Crystal record: KCrSb4 (Pnma)

The starting structure is that of KGaSb4 (Pnma), with Ga replaced by Cr.

Method
VASP relaxed the atoms and the lattice in PBE, with PBE PAW potentials (K_sv, Cr_pv, Sb), a 520 eV cutoff, Gaussian smearing of 0.1 eV and 3×6×2 k-points along the computed cell's own vectors. The spins are collinear and spin–orbit coupling is left out, so no moment has an orbital part. An atom's moment is the part within a sphere round it, so the atoms' moments needn't add up to the cell's. In a test, such moments on V to Ni lay typically 0.2 to 0.4 μB from measured ordered moments. In a test, a search of spin orders like the one below ended with antiparallel spins for three in four known antiferromagnets, and with parallel ones for seven in eight ferromagnets.

Computing times, on virtual CPUs of a shared server
Method | k-points | Work | Runs | Total CPU time
PBE (VASP) | 3×6×2 | 1 cell of 24 atoms, relaxed | 7 | 8.6 h
A total includes any relaxation, mostly from another method's geometry, and further runs for band edges, spin states, other properties or references, whose cells and meshes can differ.

The atoms moved far, or the cell changed much in shape, as it relaxed. So its bonds may not be those of the starting structure. The PBE formation energy is against the pure elements, each relaxed by the same method, and has no fitted corrections. In a test on known compounds, such values lay typically 0.05 eV per atom from measured enthalpies, and over 0.18 in one case of ten.

Structure
The crystal is orthorhombic (Pnma). Its 24-atom cell in extended XYZ format, in Å:
24
Lattice="8.9211 0 0 0 4.5945 0 0 0 17.694" pbc="T T T"
K 5.889 3.446 16.587
K 3.032 1.149 1.107
K 1.428 3.446 9.954
K 7.493 1.149 7.74
Cr 6.861 3.446 2.846
Cr 2.06 1.149 14.848
Cr 2.401 3.446 6.001
Cr 6.52 1.149 11.693
Sb 2.35 3.446 16.123
Sb 6.571 1.149 1.571
Sb 6.81 3.446 10.418
Sb 2.111 1.149 7.276
Sb 8.598 3.446 4.978
Sb 0.324 1.149 12.716
Sb 4.137 3.446 3.869
Sb 4.784 1.149 13.825
Sb 0.124 3.446 0.99
Sb 8.797 1.149 16.704
Sb 4.584 3.446 7.857
Sb 4.337 1.149 9.838
Sb 2.865 3.446 13.156
Sb 6.056 1.149 4.538
Sb 7.326 3.446 13.385
Sb 1.595 1.149 4.309

Spin moments in μB, in the same order of atoms:
PBE: 0.00 0.00 0.00 0.00 2.95 2.95 2.95 2.95 −0.09 −0.09 −0.09 −0.09 −0.06 −0.06 −0.06 −0.06 −0.04 −0.04 −0.04 −0.04 0.00 0.00 0.00 0.00

Results
Net spin moment of the 24-atom cell: PBE gives 11.42 μB
Formation energy: PBE gives 0.030 eV/atom
Volume: PBE gives 30.22 Å³ per atom

In PBE the state given has parallel spins, and no gap or one of under 0.1 eV. Its spins started with sizes of 3 μB on Cr. The crystal was first relaxed from a start with parallel spins, and two other patterns of signs were then tried at that geometry. The first state is the one given. The nearest other had antiparallel spins that cancel, and lay 1 meV per atom of Cr above it. So small a difference leaves the true order open. The relaxation kept the symmetry of the atoms and their starting spins. Any distortions of under 0.02 Å were then averaged out.

As the formation energy is positive, the crystal is unstable against its elements in this method.